Relaxed structures: K2Cd2STe2

In K2Cd2STe2, one S atom in 4 was replaced by Cl or Se. All runs used one cell of 28 atoms, in which the atoms and the lattice relaxed.

K2Cd2STe2 (C2/m), relaxed in r2SCAN+D3(BJ)-ATM:
{"group": "C2/m", "cell": {"a": 14.524, "b": 4.527, "c": 8.154, "beta": 121.52}, "sites": [["Cd", "4i", 0.1898, 0, 0.0789], ["K", "4i", 0.056, 0.5, 0.3039], ["S", "2a", 0, 0, 0], ["Te", "4i", 0.1832, 0, 0.7123]]}

K2Cd2STe2 (C2/m), relaxed in HISS+SOC:
{"group": "C2/m", "cell": {"a": 14.739, "b": 4.547, "c": 8.286, "beta": 122.12}, "sites": [["Cd", "4i", 0.1872, 0, 0.0757], ["K", "4i", 0.0597, 0.5, 0.3043], ["S", "2a", 0, 0, 0], ["Te", "4i", 0.1866, 0, 0.7219]]}

Cl substituting for S in K2Cd2STe2 (C2/m), 1 in 4, relaxed in r2SCAN:
{"group": "C2/m", "cell": {"a": 16.348, "b": 9.387, "c": 14.578, "beta": 121.74}, "sites": [["Cd", "4i", 0.0363, 0.5, 0.1894], ["Cd", "4i", 0.0489, 0, 0.2121], ["Cd", "8j", 0.042, 0.2534, 0.6916], ["Cl", "2a", 0, 0, 0], ["K", "4i", 0.1489, 0, 0.5583], ["K", "4i", 0.1507, 0.5, 0.5559], ["K", "8j", 0.1532, 0.2558, 0.059], ["S", "2b", 0, 0.5, 0], ["S", "4h", 0, 0.2505, 0.5], ["Te", "4i", 0.1399, 0, 0.8156], ["Te", "4i", 0.1457, 0.5, 0.8159], ["Te", "8j", 0.1431, 0.2573, 0.313]]}

Cl substituting for S in K2Cd2STe2 (C2/m), 1 in 4, relaxed in PBEsol:
{"group": "C2/m", "cell": {"a": 16.257, "b": 9.261, "c": 14.405, "beta": 121.99}, "sites": [["Cd", "4i", 0.0358, 0.5, 0.1903], ["Cd", "4i", 0.0488, 0, 0.2125], ["Cd", "8j", 0.0419, 0.2531, 0.6927], ["Cl", "2a", 0, 0, 0], ["K", "4i", 0.1475, 0, 0.5576], ["K", "4i", 0.1494, 0.5, 0.5559], ["K", "8j", 0.1523, 0.2562, 0.059], ["S", "2b", 0, 0.5, 0], ["S", "4h", 0, 0.2505, 0.5], ["Te", "4i", 0.1406, 0, 0.8186], ["Te", "4i", 0.1466, 0.5, 0.8185], ["Te", "8j", 0.1441, 0.2576, 0.3157]]}

Cl substituting for S in K2Cd2STe2 (C2/m), 1 in 4, relaxed in r2SCAN+D3(BJ)-ATM:
{"group": "C2/m", "cell": {"a": 16.096, "b": 9.359, "c": 14.395, "beta": 121.49}, "sites": [["Cd", "4i", 0.0376, 0.5, 0.1912], ["Cd", "4i", 0.0504, 0, 0.2133], ["Cd", "8j", 0.0434, 0.2532, 0.6933], ["Cl", "2a", 0, 0, 0], ["K", "4i", 0.1489, 0, 0.5563], ["K", "4i", 0.1508, 0.5, 0.5541], ["K", "8j", 0.1528, 0.2555, 0.0565], ["S", "2b", 0, 0.5, 0], ["S", "4h", 0, 0.2505, 0.5], ["Te", "4i", 0.142, 0, 0.8177], ["Te", "4i", 0.1482, 0.5, 0.8172], ["Te", "8j", 0.1456, 0.2571, 0.3142]]}

Cl substituting for S in K2Cd2STe2 (C2/m), 1 in 4, relaxed in HSE06:
{"group": "C2/m", "cell": {"a": 16.515, "b": 9.399, "c": 14.738, "beta": 122.04}, "sites": [["Cd", "4i", 0.035, 0.5, 0.1876], ["Cd", "4i", 0.0479, 0, 0.2117], ["Cd", "8j", 0.0412, 0.2538, 0.69], ["Cl", "2a", 0, 0, 0], ["K", "4i", 0.1487, 0, 0.5606], ["K", "4i", 0.1502, 0.5, 0.5577], ["K", "8j", 0.1541, 0.2571, 0.0625], ["S", "2b", 0, 0.5, 0], ["S", "4h", 0, 0.2505, 0.5], ["Te", "4i", 0.1374, 0, 0.8132], ["Te", "4i", 0.1432, 0.5, 0.8146], ["Te", "8j", 0.1406, 0.2575, 0.3117]]}

Se substituting for S in K2Cd2STe2 (C2/m), 1 in 4, relaxed in r2SCAN:
{"group": "C2/m", "cell": {"a": 16.58, "b": 9.132, "c": 14.785, "beta": 121.91}, "sites": [["Cd", "4i", 0.0376, 0.5, 0.1873], ["Cd", "4i", 0.0401, 0, 0.1955], ["Cd", "8j", 0.038, 0.2527, 0.6872], ["K", "4i", 0.1503, 0, 0.5571], ["K", "4i", 0.1526, 0.5, 0.5577], ["K", "8j", 0.1551, 0.2556, 0.0614], ["S", "2b", 0, 0.5, 0], ["S", "4h", 0, 0.2519, 0.5], ["Se", "2a", 0, 0, 0], ["Te", "4i", 0.1397, 0, 0.81], ["Te", "4i", 0.1413, 0.5, 0.8158], ["Te", "8j", 0.1416, 0.2529, 0.3169]]}

Se substituting for S in K2Cd2STe2 (C2/m), 1 in 4, relaxed in PBEsol:
{"group": "C2/m", "cell": {"a": 16.478, "b": 9.026, "c": 14.638, "beta": 122.37}, "sites": [["Cd", "4i", 0.0376, 0.5, 0.1882], ["Cd", "4i", 0.0404, 0, 0.1969], ["Cd", "8j", 0.038, 0.2528, 0.6882], ["K", "4i", 0.1491, 0, 0.5574], ["K", "4i", 0.1515, 0.5, 0.5578], ["K", "8j", 0.154, 0.2558, 0.0613], ["S", "2b", 0, 0.5, 0], ["S", "4h", 0, 0.2519, 0.5], ["Se", "2a", 0, 0, 0], ["Te", "4i", 0.1404, 0, 0.8126], ["Te", "4i", 0.1422, 0.5, 0.8186], ["Te", "8j", 0.1424, 0.2532, 0.3197]]}

Se substituting for S in K2Cd2STe2 (C2/m), 1 in 4, relaxed in r2SCAN+D3(BJ)-ATM:
{"group": "C2/m", "cell": {"a": 16.379, "b": 9.073, "c": 14.613, "beta": 121.62}, "sites": [["Cd", "4i", 0.0387, 0.5, 0.1887], ["Cd", "4i", 0.0413, 0, 0.197], ["Cd", "8j", 0.039, 0.2528, 0.6887], ["K", "4i", 0.1502, 0, 0.5553], ["K", "4i", 0.1527, 0.5, 0.5562], ["K", "8j", 0.1551, 0.2556, 0.0591], ["S", "2b", 0, 0.5, 0], ["S", "4h", 0, 0.252, 0.5], ["Se", "2a", 0, 0, 0], ["Te", "4i", 0.1419, 0, 0.8118], ["Te", "4i", 0.1438, 0.5, 0.8179], ["Te", "8j", 0.144, 0.253, 0.3188]]}

Se substituting for S in K2Cd2STe2 (C2/m), 1 in 4, relaxed in HSE06:
{"group": "C2/m", "cell": {"a": 16.688, "b": 9.155, "c": 14.934, "beta": 122.21}, "sites": [["Cd", "4i", 0.0364, 0.5, 0.1858], ["Cd", "4i", 0.0391, 0, 0.1941], ["Cd", "8j", 0.037, 0.2526, 0.6858], ["K", "4i", 0.1504, 0, 0.5602], ["K", "4i", 0.1525, 0.5, 0.56], ["K", "8j", 0.1552, 0.2556, 0.0645], ["S", "2b", 0, 0.5, 0], ["S", "4h", 0, 0.2518, 0.5], ["Se", "2a", 0, 0, 0], ["Te", "4i", 0.1376, 0, 0.8081], ["Te", "4i", 0.139, 0.5, 0.8136], ["Te", "8j", 0.1392, 0.2529, 0.315]]}

Se substituting for S in K2Cd2STe2 (C2/m), 1 in 4, relaxed in HISS+SOC:
{"group": "C2/m", "cell": {"a": 16.63, "b": 9.116, "c": 14.847, "beta": 122.22}, "sites": [["Cd", "4i", 0.0368, 0.5, 0.186], ["Cd", "4i", 0.0394, 0, 0.1942], ["Cd", "8j", 0.0374, 0.2525, 0.6859], ["K", "4i", 0.1507, 0, 0.5591], ["K", "4i", 0.1529, 0.5, 0.5592], ["K", "8j", 0.1555, 0.2557, 0.0633], ["S", "2b", 0, 0.5, 0], ["S", "4h", 0, 0.2519, 0.5], ["Se", "2a", 0, 0, 0], ["Te", "4i", 0.1374, 0, 0.8083], ["Te", "4i", 0.1388, 0.5, 0.8138], ["Te", "8j", 0.1391, 0.2529, 0.3151]]}
